Relaxed structures: La2YPt4Ga3

One point defect at a time was put into La2YPt4Ga3: Y-on-La antisite; Pt vacancy (site 3 of 3); Ga-on-Pt antisite (site 3 of 3). The perfect cell has 30 atoms. Its lattice was held, and the atoms relaxed.

La2YPt4Ga3 (C222), relaxed in PBEsol:
{"group": "C222", "cell": {"a": 5.913, "b": 6.031, "c": 11.384}, "sites": [["Ga", "2b", 0, 0.5, 0], ["Ga", "4k", 0.25, 0.25, 0.3779], ["La", "4k", 0.25, 0.25, 0.731], ["Pt", "2c", 0, 0.5, 0.5], ["Pt", "2d", 0, 0, 0.5], ["Pt", "4k", 0.25, 0.25, 0.1582], ["Y", "2a", 0, 0, 0]]}

A neutral Y-on-La antisite in La2YPt4Ga3 (C222), 30-atom cell, relaxed in PBEsol:
30
Lattice="-4.2645 -4.2645 0 -8.4044 4.1399 0 0 0 -11.3844" pbc="T T T"
Y -8.422 -0.041 -11.357
Y -8.429 4.098 -11.357
Ga -6.355 -2.174 -11.331
Pt -10.557 -0.104 -9.583
Pt -2.114 -0.107 -9.578
Pt -6.332 0.024 -9.578
La -8.477 -2.182 -8.335
La -4.234 -2.165 -8.335
Y -8.425 2.028 -8.195
Ga -10.557 -0.104 -7.106
Ga -6.347 -0.051 -7.095
Ga -2.099 -0.032 -7.095
Pt -6.355 -2.174 -5.713
Pt -8.453 -0.075 -5.709
Pt -4.223 -0.042 -5.709
Pt -10.531 2.001 -5.706
Pt -6.319 2.056 -5.706
Pt -8.397 4.132 -5.709
Ga -8.468 -2.19 -4.313
Ga -4.242 -2.157 -4.313
Ga -8.425 2.028 -4.309
La -6.334 -0.055 -3.079
La -2.111 -0.028 -3.079
La -10.557 -0.104 -3.042
Pt -8.421 -2.171 -1.797
Pt -4.289 -2.177 -1.797
Pt -8.425 2.028 -1.809
Y -4.223 -0.042 -0.015
Ga -10.562 1.976 -0.008
Ga -6.289 2.081 -0.008

A neutral Pt vacancy (site 3 of 3) in La2YPt4Ga3 (C222), 30-atom cell, relaxed in PBEsol:
29
Lattice="-4.2645 -4.2645 0 -8.4044 4.1399 0 0 0 -11.3844" pbc="T T T"
Ga -2.239 -2.173 -11.217
Ga -6.207 2.09 -11.217
Pt -10.557 -0.104 -9.594
Pt -6.33 -0.121 -9.607
Pt -2.116 0.038 -9.607
La -8.425 2.028 -8.36
La -8.444 -2.182 -8.304
La -4.266 -2.165 -8.304
Ga -10.557 -0.104 -7.074
Ga -6.328 -0.044 -7.092
Ga -2.118 -0.039 -7.092
Pt -6.355 -2.174 -5.683
Pt -8.434 -0.054 -5.686
Pt -4.223 -0.042 -5.687
Pt -10.489 2.007 -5.67
Pt -6.362 2.05 -5.67
Pt -8.416 4.111 -5.686
Ga -4.207 -2.165 -4.319
Ga -4.239 2.082 -4.319
Ga -8.425 2.028 -4.171
La -10.557 -0.104 -3.139
La -6.3 -0.14 -3.118
La -2.146 0.057 -3.118
Pt -4.144 -2.218 -1.802
Pt -8.566 -2.129 -1.802
Ga -6.355 -2.174 -0.052
Y -8.41 0.051 -0.078
Y -8.44 4.006 -0.078
Y -4.223 -0.042 -0.045

A neutral Ga-on-Pt antisite (site 3 of 3) in La2YPt4Ga3 (C222), 30-atom cell, relaxed in PBEsol:
30
Lattice="-4.2645 -4.2645 0 -8.4044 4.1399 0 0 0 -11.3844" pbc="T T T"
Y -4.196 -4.159 -11.366
Y -8.515 -0.189 -11.366
Y -4.223 -0.042 -11.354
Pt -6.367 -0.135 -9.598
Pt -2.079 0.052 -9.598
Pt -10.557 -0.104 -9.519
La -8.425 2.028 -8.37
La -4.213 -2.157 -8.276
La -4.233 2.074 -8.276
Ga -6.338 -0.072 -7.106
Ga -2.108 -0.011 -7.106
Ga -10.557 -0.104 -7.022
Pt -6.355 -2.174 -5.67
Pt -8.424 -0.083 -5.682
Pt -4.223 -0.042 -5.728
Pt -0.021 0 -5.682
Pt -10.498 2.034 -5.697
Pt -6.352 2.023 -5.697
Ga -4.195 -2.139 -4.322
Ga -8.425 2.028 -4.282
Ga -4.251 2.056 -4.322
La -6.328 -0.155 -3.061
La -10.557 -0.104 -3.115
La -2.118 0.072 -3.061
Pt -4.194 -2.106 -1.819
Ga -8.425 2.028 -1.754
Pt -4.252 2.023 -1.819
Ga -6.355 -2.174 -0.079
Ga -2.067 -2.067 -0.008
Ga -6.379 1.984 -0.008
